Relaxed structures: Na2PbCdCl6

In Na2PbCdCl6, one Na atom in 8 (site 1 of 2) was replaced by Mg or Ag. All runs used one cell of 40 atoms, in which the atoms and the lattice relaxed.

Na2PbCdCl6 (R3), relaxed in HISS:
{"group": "R3", "cell": {"a": 7.007, "c": 18.852}, "sites": [["Cd", "3a", 0, 0, 0.3042], ["Cl", "9b", 0.0039, 0.3618, 0.5695], ["Cl", "9b", 0.043, 0.6695, 0.0636], ["Na", "3a", 0, 0, 0.0007], ["Na", "3a", 0, 0, 0.5052], ["Pb", "3a", 0, 0, 0.8004]]}

Na2PbCdCl6 (R3), relaxed in HSE06:
{"group": "R3", "cell": {"a": 7.038, "c": 18.955}, "sites": [["Cd", "3a", 0, 0, 0.696], ["Cl", "9b", 0.0028, 0.7092, 0.603], ["Cl", "9b", 0.0279, 0.3375, 0.7637], ["Na", "3a", 0, 0, 0.495], ["Na", "3a", 0, 0, 0.9994], ["Pb", "3a", 0, 0, 0.1997]]}

Mg substituting for Na (site 1 of 2) in Na2PbCdCl6 (R3), 1 in 8, relaxed in r2SCAN:
{"group": "R3", "cell": {"a": 13.897, "c": 19.098}, "sites": [["Cd", "3a", 0, 0, 0.306], ["Cd", "9b", 0.167, 0.8322, 0.6389], ["Cl", "9b", 0.0027, 0.1487, 0.3974], ["Cl", "9b", 0.0066, 0.6496, 0.4004], ["Cl", "9b", 0.0097, 0.8414, 0.2377], ["Cl", "9b", 0.0113, 0.3426, 0.236], ["Cl", "9b", 0.0167, 0.1956, 0.7331], ["Cl", "9b", 0.148, 0.1464, 0.9082], ["Cl", "9b", 0.1548, 0.6711, 0.2345], ["Cl", "9b", 0.1615, 0.0185, 0.0595], ["Mg", "3a", 0, 0, 0.9914], ["Na", "3a", 0, 0, 0.5024], ["Na", "9b", 0.0019, 0.5011, 0.9975], ["Na", "9b", 0.1664, 0.334, 0.8373], ["Pb", "3a", 0, 0, 0.7939], ["Pb", "9b", 0.0014, 0.5015, 0.8014]]}

Mg substituting for Na (site 1 of 2) in Na2PbCdCl6 (R3), 1 in 8, relaxed in PBEsol:
{"group": "R3", "cell": {"a": 13.839, "c": 18.993}, "sites": [["Cd", "3a", 0, 0, 0.3061], ["Cd", "9b", 0.1674, 0.8321, 0.639], ["Cl", "9b", 0.0031, 0.6467, 0.3996], ["Cl", "9b", 0.0115, 0.8434, 0.2374], ["Cl", "9b", 0.0132, 0.3452, 0.2355], ["Cl", "9b", 0.0188, 0.1946, 0.7327], ["Cl", "9b", 0.1474, 0.001, 0.3968], ["Cl", "9b", 0.1483, 0.1448, 0.908], ["Cl", "9b", 0.1518, 0.6705, 0.2338], ["Cl", "9b", 0.1619, 0.0169, 0.059], ["Mg", "3a", 0, 0, 0.9915], ["Na", "3a", 0, 0, 0.5032], ["Na", "9b", 0.002, 0.5014, 0.9989], ["Na", "9b", 0.1663, 0.3343, 0.8383], ["Pb", "3a", 0, 0, 0.7952], ["Pb", "9b", 0.0024, 0.502, 0.8022]]}

Mg substituting for Na (site 1 of 2) in Na2PbCdCl6 (R3), 1 in 8, relaxed in HSE06:
{"group": "R3", "cell": {"a": 13.993, "c": 19.218}, "sites": [["Cd", "3a", 0, 0, 0.3055], ["Cd", "9b", 0.1671, 0.3353, 0.6386], ["Cl", "9b", 0.003, 0.6466, 0.4], ["Cl", "9b", 0.011, 0.8428, 0.2378], ["Cl", "9b", 0.013, 0.3436, 0.2357], ["Cl", "9b", 0.0191, 0.1954, 0.7328], ["Cl", "9b", 0.147, 0.0003, 0.3967], ["Cl", "9b", 0.1477, 0.1442, 0.9078], ["Cl", "9b", 0.1522, 0.6704, 0.2341], ["Cl", "9b", 0.1604, 0.0159, 0.0576], ["Mg", "3a", 0, 0, 0.9913], ["Na", "3a", 0, 0, 0.5029], ["Na", "9b", 0.0001, 0.4995, 0.5057], ["Na", "9b", 0.0019, 0.5016, 0.9996], ["Pb", "3a", 0, 0, 0.7944], ["Pb", "9b", 0.0014, 0.5019, 0.802]]}

Ag substituting for Na (site 1 of 2) in Na2PbCdCl6 (R3), 1 in 8, relaxed in r2SCAN:
{"group": "R3", "cell": {"a": 13.973, "c": 18.819}, "sites": [["Ag", "3a", 0, 0, 0.999], ["Cd", "3a", 0, 0, 0.3047], ["Cd", "9b", 0.0004, 0.5004, 0.3048], ["Cl", "9b", 0.0043, 0.1489, 0.3975], ["Cl", "9b", 0.0049, 0.6493, 0.3979], ["Cl", "9b", 0.0123, 0.3437, 0.2365], ["Cl", "9b", 0.0125, 0.8436, 0.2365], ["Cl", "9b", 0.0184, 0.1893, 0.7315], ["Cl", "9b", 0.1566, 0.6693, 0.2362], ["Cl", "9b", 0.1654, 0.1563, 0.9036], ["Cl", "9b", 0.1734, 0.4847, 0.7296], ["Na", "3a", 0, 0, 0.5041], ["Na", "9b", 0.1664, 0.3338, 0.332], ["Na", "9b", 0.167, 0.3344, 0.8374], ["Pb", "3a", 0, 0, 0.8027], ["Pb", "9b", 0.0006, 0.5004, 0.7995]]}

Ag substituting for Na (site 1 of 2) in Na2PbCdCl6 (R3), 1 in 8, relaxed in PBEsol:
{"group": "R3", "cell": {"a": 13.916, "c": 18.645}, "sites": [["Ag", "3a", 0, 0, 0.9992], ["Cd", "3a", 0, 0, 0.3046], ["Cd", "9b", 0.1667, 0.8326, 0.6378], ["Cl", "9b", 0.0014, 0.1468, 0.3972], ["Cl", "9b", 0.0024, 0.6474, 0.3976], ["Cl", "9b", 0.0139, 0.3456, 0.2361], ["Cl", "9b", 0.0145, 0.8456, 0.2364], ["Cl", "9b", 0.0211, 0.1901, 0.7312], ["Cl", "9b", 0.1534, 0.669, 0.2355], ["Cl", "9b", 0.1634, 0.1536, 0.9038], ["Cl", "9b", 0.1742, 0.4865, 0.7283], ["Na", "3a", 0, 0, 0.5056], ["Na", "9b", 0.1663, 0.3339, 0.3336], ["Na", "9b", 0.1674, 0.3349, 0.8384], ["Pb", "3a", 0, 0, 0.8029], ["Pb", "9b", 0.0017, 0.5006, 0.7997]]}

Ag substituting for Na (site 1 of 2) in Na2PbCdCl6 (R3), 1 in 8, relaxed in HISS:
{"group": "R3", "cell": {"a": 14.012, "c": 18.815}, "sites": [["Ag", "3a", 0, 0, 0.0039], ["Cd", "3a", 0, 0, 0.304], ["Cd", "9b", 0.0002, 0.5003, 0.3039], ["Cl", "9b", 0.0012, 0.1465, 0.3968], ["Cl", "9b", 0.0018, 0.647, 0.397], ["Cl", "9b", 0.0142, 0.8455, 0.2362], ["Cl", "9b", 0.0143, 0.3456, 0.2361], ["Cl", "9b", 0.0209, 0.189, 0.7306], ["Cl", "9b", 0.1546, 0.6692, 0.2359], ["Cl", "9b", 0.1655, 0.1537, 0.9028], ["Cl", "9b", 0.1701, 0.4822, 0.7291], ["Na", "3a", 0, 0, 0.5051], ["Na", "9b", 0.1663, 0.3338, 0.3343], ["Na", "9b", 0.1669, 0.3339, 0.8385], ["Pb", "3a", 0, 0, 0.8027], ["Pb", "9b", 0.0004, 0.5005, 0.8001]]}

Ag substituting for Na (site 1 of 2) in Na2PbCdCl6 (R3), 1 in 8, relaxed in HSE06:
{"group": "R3", "cell": {"a": 14.073, "c": 18.915}, "sites": [["Ag", "3a", 0, 0, 0.0037], ["Cd", "3a", 0, 0, 0.3039], ["Cd", "9b", 0.0003, 0.5002, 0.3038], ["Cl", "9b", 0.0011, 0.1467, 0.3969], ["Cl", "9b", 0.0019, 0.6472, 0.3971], ["Cl", "9b", 0.0139, 0.8449, 0.2364], ["Cl", "9b", 0.014, 0.3451, 0.2362], ["Cl", "9b", 0.0208, 0.1888, 0.7307], ["Cl", "9b", 0.155, 0.6693, 0.236], ["Cl", "9b", 0.1653, 0.1541, 0.903], ["Cl", "9b", 0.1702, 0.4826, 0.729], ["Na", "3a", 0, 0, 0.5049], ["Na", "9b", 0.1663, 0.3338, 0.3341], ["Na", "9b", 0.1669, 0.3339, 0.8383], ["Pb", "3a", 0, 0, 0.8028], ["Pb", "9b", 0.0005, 0.5006, 0.7999]]}
